Na3CuHg2Ge2S8 (C2)

Na3CuHg2Ge2S8 was derived from Ag2HgGeS4 (I-42m) by replacing Ag by Na, then replacing 25% of the Na by Cu in an ordered pattern.

VASP relaxed the cell in HSE06, with PBE PAW potentials (Na_pv, S, Cu, Ge_d, Hg), a 500 eV cutoff, Gaussian smearing of 0.02 eV, 25% exact exchange screened at 0.2 1/Å, and energies, forces and stresses corrected to twice the k-points along each axis by r2SCAN's change. A copy was also relaxed with r2SCAN (VASP).

Computing times, on virtual CPUs of a shared AMD EPYC server
Method | k-points | One run
HSE06 (VASP) | 2×2×2 | not given
r2SCAN (VASP) | 4×4×3 | not given
TASK (GPAW) | 4×4×3 | 4.7 min on 6 CPUs
B3LYP (VASP) | 2×2×2 | not given
One run is the wall time to compute the 16-atom cell from scratch, at fixed geometry with those k-points, plus any analysis of its bands, orbitals and charges, which differs between methods. Semilocal runs correct the energies, forces and stresses of HSE06 (VASP) for a coarse k-mesh, and a single run's time leaves them out.

Spin-orbit coupling is left out of the properties listed below, though the crystal holds Hg. The formation energy's elemental references include the S8 molecule. The HSE06 k-mesh is coarse, which can put its gap about 0.1 eV off.

The crystal is monoclinic (C2). Its primitive cell in POSCAR format:
Na3CuHg2Ge2S8
1.0
2.8043 2.797 -6.0482
2.8043 2.797 6.0482
5.6162 -5.6016 0
S Ge Cu Na Hg
8 2 1 3 2
Direct
0.6434 0.4028 0.2242
0.1074 0.8998 0.7194
0.1693 0.3985 0.0274
0.6623 0.8811 0.4963
0.6002 0.3926 0.7806
0.0972 0.8566 0.2758
0.6189 0.8377 0.0037
0.1015 0.3307 0.4726
0.5078 0.5071 0.0096
0.9929 0.9922 0.4904
0.0013 0.4987 0.25
0.5002 0.9998 0.75
0.0031 0.4969 0.75
0.4949 0.0051 0.25
0.0074 0.0078 0.0053
0.4922 0.4926 0.4947

Property | Method and value
Band gap (eV) | HSE06 gives 1.72, r2SCAN gives 0.74
Formation energy (eV/atom) | HSE06 gives −0.612, r2SCAN gives −0.645
Volume per atom (Å³) | HSE06 gives 23.75, r2SCAN gives 23.60

In HSE06 the gap is direct in this ordered cell; the valence edge is mainly S p and Cu d.

At 0 K, the machine-learned potential PET-MAD-S 1.6 finds no imaginary vibration at the zone centre. Its HSE06 energy of mixing from Na2HgGeS4 and Cu2HgGeS4 in the I-42m structure is +23 meV/atom.